Relaxed structures: In4Ga3AlSb8

One point defect at a time was put into In4Ga3AlSb8: In-on-Ga antisite (site 2 of 3); In-on-Ga antisite (site 3 of 3); O interstitial. The perfect cell has 32 atoms. Its lattice was held, and the atoms relaxed.

In4Ga3AlSb8 (Cm), relaxed in r2SCAN:
{"group": "Cm", "cell": {"a": 29.501, "b": 4.494, "c": 7.773, "beta": 94.98}, "sites": [["Al", "2a", 0.0002, 0, 0.9997], ["Ga", "2a", 0.0001, 0.5, 0.5], ["Ga", "2a", 0.25, 0.5, 0.25], ["Ga", "2a", 0.2502, 0, 0.7501], ["In", "2a", 0.1246, 0, 0.3753], ["In", "2a", 0.1247, 0.5, 0.8745], ["In", "2a", 0.3743, 0, 0.1248], ["In", "2a", 0.3745, 0.5, 0.6247], ["Sb", "2a", 0.0282, 0, 0.3436], ["Sb", "2a", 0.0282, 0.5, 0.8418], ["Sb", "2a", 0.1596, 0.5, 0.22], ["Sb", "2a", 0.1599, 0, 0.7201], ["Sb", "2a", 0.278, 0, 0.0929], ["Sb", "2a", 0.2781, 0.5, 0.5926], ["Sb", "2a", 0.4096, 0.5, 0.97], ["Sb", "2a", 0.4097, 0, 0.4699]]}

In4Ga3AlSb8 (started in Cm), relaxed in PBEsol (doubtful: it relaxed to a cell whose proportions differ from the given one's by over 8%):
32
Lattice="-0.6772 -4.4756 7.7054 0.6772 -4.4756 -7.7054 14.6751 2.2378 0.0179" pbc="T T T"
Al 15.342 -2.238 -7.686
Sb 10.468 -2.238 -5.538
In 4.11 -4.476 -4.808
Sb 6.914 -4.475 -4.558
Ga 15.009 -4.475 -3.834
Ga 15.009 0 -3.834
Sb 2.97 -2.238 -3.618
In 11.274 -2.238 -2.879
Sb 14.082 -2.238 -2.633
Ga 7.503 -4.475 -1.917
Sb 10.139 -4.476 -1.683
Sb 10.139 0 -1.683
In 3.776 -6.714 -0.957
In 3.776 -2.238 -0.957
Sb 6.58 -6.713 -0.708
Sb 6.58 -2.238 -0.708
Al 14.665 -2.238 0.02
Sb 2.636 -4.476 0.234
Sb 2.636 0 0.234
In 10.932 -4.476 0.981
In 10.932 0 0.981
Sb 13.74 -4.475 1.238
Sb 13.74 0 1.238
Ga 7.155 -6.713 1.935
Ga 7.155 -2.238 1.935
Sb 9.79 -2.238 2.168
In 3.433 -4.476 2.897
Sb 6.237 -4.475 3.148
Sb 2.293 -2.238 4.088
In 10.597 -2.238 4.826
Sb 13.404 -2.238 5.072
Ga 6.825 -4.475 5.788

A neutral In-on-Ga antisite (site 2 of 3) in In4Ga3AlSb8 (Cm), 32-atom cell, relaxed in r2SCAN:
32
Lattice="-0.6824 -4.494 7.7428 0.6824 -4.494 -7.7428 14.7503 2.247 0.0146" pbc="T T T"
Ga 7.925 -2.246 -5.797
Sb 10.556 -2.245 -5.563
In 4.165 -4.468 -4.844
Sb 6.979 -4.481 -4.587
Ga 15.083 0.001 -3.855
Sb 2.979 -2.248 -3.634
In 11.301 -2.231 -2.882
Sb 14.107 -2.164 -2.602
Ga 7.546 -4.493 -1.927
Sb 10.19 -4.493 -1.69
Sb 10.133 -0.001 -1.698
In 3.783 -2.249 -0.96
In 3.816 -6.739 -0.929
Sb 6.627 -6.737 -0.695
Sb 6.6 -2.251 -0.712
Al 14.739 -6.742 0.015
Al 14.74 -2.247 0.015
Sb 2.638 -4.494 0.235
Sb 2.643 0 0.236
In 10.993 -4.489 0.981
In 10.958 -0.006 0.96
Sb 13.774 -0.001 1.135
Sb 13.811 -4.493 1.239
Ga 7.197 -2.248 1.941
Sb 9.84 -2.25 2.175
In 3.474 -4.52 2.895
Sb 6.285 -4.507 3.15
In -0.338 -2.247 3.87
Sb 2.451 -2.247 4.12
In 10.609 -2.263 4.853
Sb 13.419 -2.329 5.138
Ga 6.822 -4.495 5.811

A neutral In-on-Ga antisite (site 2 of 3) in In4Ga3AlSb8 (Cm), 32-atom cell, relaxed in PBEsol (doubtful: it relaxed to a cell whose proportions differ from the given one's by over 8%):
32
Lattice="-0.6772 -4.4756 7.7054 0.6772 -4.4756 -7.7054 14.6751 2.2378 0.0179" pbc="T T T"
Ga 7.877 -2.237 -5.767
Sb 10.5 -2.236 -5.536
In 4.147 -4.449 -4.818
Sb 6.944 -4.463 -4.562
Sb 2.966 -2.238 -3.615
In 11.245 -2.222 -2.865
Sb 14.035 -2.155 -2.589
Ga 7.501 -4.475 -1.916
Sb 10.137 -4.475 -1.681
Sb 10.077 -0.001 -1.689
In 3.769 -2.24 -0.954
In 3.801 -6.711 -0.923
Sb 6.595 -6.709 -0.69
Sb 6.568 -2.242 -0.707
Al 14.663 -6.712 0.019
Al 14.663 -2.24 0.019
Sb 2.628 -4.475 0.234
Sb 2.634 0 0.236
In 10.939 -4.47 0.979
In 10.905 -0.007 0.957
Sb 13.704 -0.001 1.134
Sb 13.741 -4.475 1.239
Ga 7.152 -2.238 1.933
Sb 9.787 -2.241 2.165
In 3.461 -4.502 2.883
Sb 6.254 -4.488 3.136
Ga 14.329 -4.475 3.871
In -0.336 -2.238 3.852
Sb 2.439 -2.237 4.1
In 10.558 -2.253 4.832
Sb 13.352 -2.32 5.114
Ga 6.779 -4.476 5.784

A neutral In-on-Ga antisite (site 3 of 3) in In4Ga3AlSb8 (Cm), 32-atom cell, relaxed in r2SCAN:
32
Lattice="-0.6824 -4.494 7.7428 0.6824 -4.494 -7.7428 14.7503 2.247 0.0146" pbc="T T T"
Sb 10.52 -2.248 -5.566
In 4.103 -4.5 -4.857
Sb 6.917 -4.496 -4.68
Ga 0.382 -2.246 -3.869
Sb 3.016 -2.246 -3.634
In 11.364 -2.221 -2.907
Sb 14.181 -2.234 -2.651
In 7.557 -4.494 -1.928
Ga 7.542 0 -1.926
Sb 10.343 -4.494 -1.68
Sb 10.186 0 -1.693
In 3.754 -6.757 -0.957
In 3.763 -2.231 -0.95
Sb 6.561 -6.822 -0.671
Sb 6.566 -2.166 -0.668
Al 14.701 -6.742 0.014
Al 14.742 -2.246 0.019
Sb 2.645 -4.493 0.238
Sb 2.588 -0.001 0.231
In 11.009 -4.492 1.016
In 10.977 -0.002 0.983
Sb 13.797 -0.005 1.24
Sb 13.823 -4.489 1.257
Ga 7.194 -6.743 1.94
Ga 7.195 -2.245 1.941
Sb 9.833 -2.246 2.176
In 3.452 -4.489 2.907
Sb 6.269 -4.492 3.161
Ga 14.404 0 3.884
Sb 2.3 -2.249 4.105
In 10.675 -2.273 4.832
Sb 13.487 -2.26 5.086

A neutral In-on-Ga antisite (site 3 of 3) in In4Ga3AlSb8 (Cm), 32-atom cell, relaxed in PBEsol (doubtful: it relaxed to a cell whose proportions differ from the given one's by over 8%):
32
Lattice="-0.6772 -4.4756 7.7054 0.6772 -4.4756 -7.7054 14.6751 2.2378 0.0179" pbc="T T T"
Sb 10.464 -2.239 -5.537
In 4.084 -4.482 -4.833
Sb 6.881 -4.477 -4.656
Ga 0.378 -2.237 -3.848
Sb 3.003 -2.236 -3.617
In 11.311 -2.211 -2.89
Sb 14.111 -2.225 -2.638
In 7.512 -4.476 -1.916
Sb 10.288 -4.475 -1.671
Sb 10.135 0 -1.683
In 3.738 -6.729 -0.951
In 3.747 -2.222 -0.944
Sb 6.529 -6.794 -0.666
Sb 6.534 -2.157 -0.664
Al 14.618 -6.714 0.016
Al 14.663 -2.237 0.021
Sb 2.634 -4.475 0.237
Sb 2.574 -0.001 0.229
In 10.955 -4.473 1.016
In 10.925 -0.002 0.982
Sb 13.727 -0.005 1.24
Sb 13.753 -4.47 1.257
Ga 7.152 -6.713 1.935
Ga 7.152 -2.238 1.935
Sb 9.781 -2.236 2.165
In 3.44 -4.469 2.895
Sb 6.238 -4.474 3.147
Ga 14.329 -0.001 3.87
Sb 2.29 -2.24 4.085
In 10.624 -2.265 4.811
Sb 13.421 -2.251 5.06
Ga 6.822 -4.475 5.788

A neutral O interstitial in In4Ga3AlSb8 (Cm), 32-atom cell, relaxed in r2SCAN:
33
Lattice="-0.6824 -4.494 7.7428 0.6824 -4.494 -7.7428 14.7503 2.247 0.0146" pbc="T T T"
Sb 10.492 -2.204 -5.572
In 4.136 -4.461 -4.753
Sb 6.951 -4.452 -4.565
Ga 15.084 -4.39 -4.027
Ga 0.337 -2.255 -3.706
Sb 2.97 -2.205 -3.586
In 11.301 -2.219 -2.905
Sb 14.118 -2.277 -2.597
Ga 7.55 -4.457 -1.915
Sb 10.2 -4.482 -1.704
Sb 10.159 0.043 -1.736
O 14.124 -6.06 -1.254
In 3.753 -6.72 -0.922
In 3.744 -2.199 -0.919
Sb 6.582 -6.702 -0.723
Sb 6.557 -2.208 -0.746
Al 14.721 -2.221 0.071
Al -0.007 -8.77 0.243
Sb 2.619 -4.461 0.259
Sb 2.645 0.041 0.328
In 10.967 0.076 0.939
In 10.998 -4.479 0.975
Sb 13.796 0.106 1.129
Sb 13.778 -4.348 1.468
Ga 7.164 -6.7 1.931
Ga 7.111 -2.199 1.891
Sb 9.741 -2.202 2.006
In 3.411 -4.454 2.929
Sb 6.234 -4.45 3.148
Sb 2.266 -2.218 4.14
Sb 13.289 -2.147 4.643
In 10.462 -2.222 4.664
Ga 6.829 -4.455 5.801

A neutral O interstitial in In4Ga3AlSb8 (Cm), 32-atom cell, relaxed in PBEsol (doubtful: it relaxed to a cell whose proportions differ from the given one's by over 8%):
33
Lattice="-0.6772 -4.4756 7.7054 0.6772 -4.4756 -7.7054 14.6751 2.2378 0.0179" pbc="T T T"
Sb 10.435 -2.198 -5.54
In 4.12 -4.448 -4.735
Sb 6.918 -4.434 -4.543
Ga 0.337 -2.257 -3.638
Sb 2.961 -2.199 -3.575
In 11.242 -2.214 -2.886
Sb 14.042 -2.291 -2.573
Ga 7.511 -4.441 -1.905
Sb 10.153 -4.479 -1.697
Sb 10.109 0.04 -1.721
O 14.011 -5.947 -1.237
In 3.742 -6.697 -0.913
In 3.731 -2.195 -0.922
Sb 6.553 -6.679 -0.723
Sb 6.525 -2.201 -0.745
Al 14.643 -2.219 0.08
Al -0.019 -8.707 0.241
Sb 2.61 -4.446 0.257
Sb 2.627 0.032 0.321
In 10.921 0.078 0.94
In 10.953 -4.469 0.968
Sb 13.733 0.112 1.112
Sb 13.705 -4.312 1.507
Ga 7.122 -6.674 1.916
Ga 7.061 -2.191 1.881
Sb 9.684 -2.2 1.974
In 3.402 -4.433 2.914
Sb 6.207 -4.436 3.131
Ga 14.336 0.102 3.689
Sb 2.263 -2.211 4.125
In 10.408 -2.223 4.62
Sb 13.221 -2.135 4.628
Ga 6.794 -4.441 5.77
